Relaxed structures: ZrGeO4

In ZrGeO4, one Zr atom in 4 was replaced by Sc, Hf or Ta. All runs used one cell of 24 atoms, in which the atoms and the lattice relaxed.

ZrGeO4 (C2/c), relaxed in r2SCAN (VASP):
{"group": "C2/c", "cell": {"a": 6.897, "b": 10.592, "c": 4.877, "beta": 134.97}, "sites": [["Ge", "4e", 0, 0.3753, 0.25], ["O", "8f", 0.1722, 0.2932, 0.1555], ["O", "8f", 0.2332, 0.0431, 0.3107], ["Zr", "4e", 0, 0.1251, 0.75]]}

ZrGeO4 (started in C2/c), relaxed in PBEsol (VASP) (doubtful: it relaxed to a cell whose proportions differ from the given one's by over 8%):
{"group": "I4_1/a", "origin": 2, "cell": {"a": 4.869, "c": 10.535}, "sites": [["Ge", "4a", 0, 0.25, 0.125], ["O", "16f", 0.174, 0.017, 0.7922], ["Zr", "4b", 0, 0.25, 0.625]]}

ZrGeO4 (started in C2/c), relaxed in SG4 (VASP):
{"group": "I4_1/a", "origin": 2, "cell": {"a": 4.864, "c": 10.53}, "sites": [["Ge", "4a", 0, 0.25, 0.125], ["O", "16f", 0.1741, 0.4831, 0.7922], ["Zr", "4b", 0, 0.25, 0.625]]}

Sc substituting for Zr in ZrGeO4 (C2/c), 1 in 4, spin-polarized, relaxed in r2SCAN (VASP):
24
Lattice="-2.4391 -2.4382 -5.3048 2.4391 2.4382 -5.3048 4.8778 -4.876 0" pbc="T T T"
O 3.751 -3.27 -9.742
O 1.161 -1.596 -9.73
Sc 0 -2.438 -7.952
Ge 2.439 0 -7.938
O 3.269 -3.566 -7.1
O 1.607 -1.283 -7.049
O 0.858 -3.589 -6.173
O 5.698 -3.572 -6.183
O -0.858 -1.287 -6.173
O 4.058 -1.304 -6.183
Ge 0.004 -4.87 -5.307
Zr 2.421 -2.414 -5.304
Ge -0.004 -0.007 -5.307
Zr 2.457 2.414 -5.304
O 3.565 -4.044 -4.438
O 1.278 -0.842 -4.425
O 6.171 -3.264 -3.555
O 3.584 -1.612 -3.555
O 1.302 -3.27 -3.515
O -1.302 -1.606 -3.515
Zr 2.439 -4.876 -2.657
Ge 4.878 -2.438 -2.673
O 4.048 -3.748 -1.795
O 0.831 -1.155 -1.745

Sc substituting for Zr in ZrGeO4 (C2/c), 1 in 4, spin-polarized, relaxed in PBEsol (VASP) (doubtful: it relaxed to a cell whose proportions differ from the given one's by over 8%):
24
Lattice="-2.4334 -2.4327 -5.2719 2.4334 2.4327 -5.2719 4.8686 -4.8674 0" pbc="T T T"
O 3.745 -3.273 -9.672
O 1.158 -1.583 -9.655
Sc 0 -2.433 -7.901
Ge 2.434 0 -7.888
O 3.27 -3.558 -7.045
O 1.592 -1.282 -6.996
O 5.696 -3.566 -6.155
O 4.041 -1.303 -6.155
O 0.865 -3.581 -6.147
O -0.864 -1.285 -6.147
Ge 0.004 -4.859 -5.272
Zr 2.418 -2.412 -5.272
Ge -0.003 -0.008 -5.272
Zr 2.449 2.411 -5.272
O 3.558 -4.028 -4.4
O 1.277 -0.85 -4.384
O 1.3 -3.273 -3.506
O 6.161 -3.271 -3.542
O -1.299 -1.593 -3.506
O 3.575 -1.598 -3.542
Ge 4.868 -2.434 -2.658
Zr 2.435 -4.867 -2.641
O 4.033 -3.743 -1.773
O 0.842 -1.152 -1.724

Hf substituting for Zr in ZrGeO4 (C2/c), 1 in 4, relaxed in r2SCAN (VASP):
24
Lattice="-2.4357 -2.4365 -5.2814 2.4357 2.4365 -5.2814 4.8684 -4.8701 0" pbc="T T T"
O 3.727 -3.277 -9.698
O 1.124 -1.605 -9.691
Ge 2.435 0.001 -7.916
O 3.275 -3.574 -7.053
O 1.584 -1.308 -7.069
O 0.828 -3.561 -6.153
O -0.829 -1.311 -6.153
O 5.715 -3.576 -6.149
O 4.023 -1.293 -6.149
Zr -2.433 -2.437 -5.281
Zr 2.431 -2.435 -5.281
Ge 0.004 -0.007 -5.284
O 3.576 -4.028 -4.417
O 1.311 -0.83 -4.409
O 1.293 -3.278 -3.511
O 6.179 -3.281 -3.492
O -1.294 -1.593 -3.511
O 3.559 -1.588 -3.492
Zr 2.433 -4.871 -2.641
Ge 4.869 -2.434 -2.642
Hf 2.435 0.001 -2.642
O 4.027 -3.732 -1.772
O 0.85 -1.128 -1.787
Ge 2.43 -2.428 -0.002

Hf substituting for Zr in ZrGeO4 (C2/c), 1 in 4, relaxed in PBEsol (VASP) (doubtful: it relaxed to a cell whose proportions differ from the given one's by over 8%):
24
Lattice="-2.4309 -2.4307 -5.2558 2.4309 2.4307 -5.2558 4.8622 -4.8619 0" pbc="T T T"
O 3.724 -3.28 -9.64
O 1.122 -1.593 -9.633
Ge 2.431 0 -7.88
O 3.278 -3.566 -7.009
O 1.576 -1.305 -7.022
O 0.836 -3.553 -6.133
O 5.713 -3.569 -6.129
O -0.835 -1.309 -6.133
O 4.011 -1.293 -6.129
Ge -0.003 -4.855 -5.255
Zr -2.429 -2.431 -5.256
Zr 2.429 -2.43 -5.256
Ge 0.003 -0.006 -5.255
O 3.569 -4.013 -4.384
O 1.309 -0.838 -4.377
O 1.293 -3.281 -3.504
O 6.17 -3.283 -3.488
O -1.293 -1.581 -3.504
O 3.554 -1.579 -3.488
Zr 2.431 -4.862 -2.627
Ge 4.862 -2.431 -2.632
Hf 2.431 0 -2.629
O 4.015 -3.727 -1.753
O 0.855 -1.125 -1.766

Hf substituting for Zr in ZrGeO4 (C2/c), 1 in 4, relaxed in SG4 (VASP):
24
Lattice="-2.4292 -2.4291 -5.2528 2.4292 2.4291 -5.2528 4.8585 -4.8583 0" pbc="T T T"
O 3.721 -3.277 -9.635
O 1.122 -1.592 -9.628
Ge 2.429 0 -7.875
O 3.276 -3.564 -7.005
O 1.576 -1.303 -7.018
O 0.835 -3.551 -6.129
O 5.709 -3.567 -6.125
O -0.835 -1.307 -6.129
O 4.008 -1.292 -6.125
Ge -0.003 -4.852 -5.253
Zr -2.427 -2.43 -5.253
Zr 2.428 -2.429 -5.253
Ge 0.003 -0.006 -5.253
O 3.567 -4.01 -4.382
O 1.307 -0.838 -4.375
O 1.292 -3.278 -3.502
O 6.164 -3.28 -3.486
O -1.292 -1.58 -3.502
O 3.553 -1.578 -3.486
Zr 2.429 -4.858 -2.626
Ge 4.858 -2.429 -2.63
Hf 2.429 0 -2.627
O 4.012 -3.724 -1.753
O 0.854 -1.126 -1.765

Ta substituting for Zr in ZrGeO4 (C2/c), 1 in 4, spin-polarized, relaxed in r2SCAN (VASP):
24
Lattice="-2.4392 -2.4424 -5.2365 2.4392 2.4424 -5.2365 4.8675 -4.8741 0" pbc="T T T"
O 3.729 -3.26 -9.631
O 1.102 -1.631 -9.561
Ta -0.003 -2.44 -7.847
Ge 2.436 0.003 -7.832
O 3.262 -3.573 -7.001
O 1.588 -1.295 -6.964
O 5.71 -3.571 -6.105
O 0.795 -3.545 -6.124
O -0.8 -1.335 -6.124
O 4.03 -1.298 -6.105
Zr 2.438 -2.441 -5.236
Ge 0.023 -0.015 -5.243
Ge 4.849 0.02 -5.243
O 3.572 -4.051 -4.395
O 1.332 -0.806 -4.324
O 1.277 -3.282 -3.493
O 6.196 -3.255 -3.483
O -1.282 -1.597 -3.493
O 3.545 -1.614 -3.483
Zr 2.431 -4.877 -2.627
Ge 4.87 -2.434 -2.635
O 4.04 -3.738 -1.765
O 0.846 -1.142 -1.728
Zr 4.863 -4.87 0.001

Ta substituting for Zr in ZrGeO4 (C2/c), 1 in 4, spin-polarized, relaxed in PBEsol (VASP) (doubtful: it relaxed to a cell whose proportions differ from the given one's by over 8%):
24
Lattice="-2.4353 -2.4365 -5.207 2.4353 2.4365 -5.207 4.8657 -4.8681 0" pbc="T T T"
O 3.727 -3.273 -9.562
O 1.092 -1.621 -9.495
Ta -0.001 -2.435 -7.803
Ge 2.434 0.001 -7.792
O 3.27 -3.571 -6.949
O 1.575 -1.308 -6.929
O 5.721 -3.564 -6.083
O 0.801 -3.535 -6.102
O -0.804 -1.335 -6.102
O 4.013 -1.302 -6.083
Zr 2.43 -7.297 -5.207
Zr 2.433 -2.442 -5.207
Ge 0.025 -0.011 -5.209
Ge 4.843 0.013 -5.209
O 3.572 -4.029 -4.355
O 1.341 -0.813 -4.288
O 1.278 -3.288 -3.486
O 6.2 -3.27 -3.462
O -1.28 -1.583 -3.486
O 3.533 -1.595 -3.462
Zr 2.432 -4.869 -2.61
Ge 4.867 -2.433 -2.622
O 4.028 -3.732 -1.742
O 0.858 -1.126 -1.722
